Relaxed structures: Nb5Ge3

One point defect at a time was put into Nb5Ge3: Ge vacancy (10-fold site); Nb vacancy (4-fold site). The perfect cell has 32 atoms. Its lattice was held, and the atoms relaxed.

Nb5Ge3 (Fmmm), relaxed in LDA (Quantum ESPRESSO):
{"group": "Fmmm", "cell": {"a": 9.331, "b": 9.331, "c": 11.851}, "sites": [["Ge", "8f", 0.25, 0.25, 0.25], ["Ge", "8g", 0.1348, 0, 0.5], ["Ge", "8h", 0, 0.1348, 0], ["Nb", "8e", 0.25, 0.25, 0], ["Nb", "16m", 0, 0.1629, 0.3479], ["Nb", "16n", 0.1627, 0, 0.1522]]}

A neutral Ge vacancy (10-fold site) in Nb5Ge3 (Fmmm), 32-atom cell, relaxed in LDA (Quantum ESPRESSO):
{"group": "C222", "cell": {"a": 9.331, "b": 11.851, "c": 9.331}, "sites": [["Ge", "2b", 0, 0.5, 0], ["Ge", "2c", 0, 0.5, 0.5], ["Ge", "2d", 0, 0, 0.5], ["Ge", "4k", 0.25, 0.25, 0.1112], ["Ge", "4k", 0.25, 0.25, 0.3808], ["Ge", "8l", 0.1151, 0.2494, 0.7516], ["Nb", "4g", 0, 0.2555, 0], ["Nb", "4h", 0, 0.2485, 0.5], ["Nb", "8l", 0.0858, 0.4023, 0.2496], ["Nb", "8l", 0.0875, 0.0943, 0.2444], ["Nb", "8l", 0.2451, 0.0937, 0.9112], ["Nb", "8l", 0.2496, 0.0985, 0.5847]]}

A neutral Nb vacancy (4-fold site) in Nb5Ge3 (Fmmm), 32-atom cell, relaxed in LDA (Quantum ESPRESSO):
{"group": "C2/m", "cell": {"a": 9.331, "b": 11.851, "c": 9.331, "beta": 90.0}, "sites": [["Ge", "4g", 0, 0.2521, 0], ["Ge", "4h", 0, 0.2543, 0.5], ["Ge", "4i", 0.1033, 0, 0.7703], ["Ge", "4i", 0.1208, 0.5, 0.2503], ["Ge", "4i", 0.229, 0, 0.1044], ["Ge", "4i", 0.249, 0, 0.3808], ["Nb", "2b", 0, 0.5, 0], ["Nb", "2c", 0, 0, 0.5], ["Nb", "2d", 0, 0.5, 0.5], ["Nb", "8j", 0.0868, 0.3519, 0.7528], ["Nb", "8j", 0.0876, 0.1568, 0.2537], ["Nb", "8j", 0.2469, 0.1504, 0.587], ["Nb", "8j", 0.2474, 0.3451, 0.0876]]}
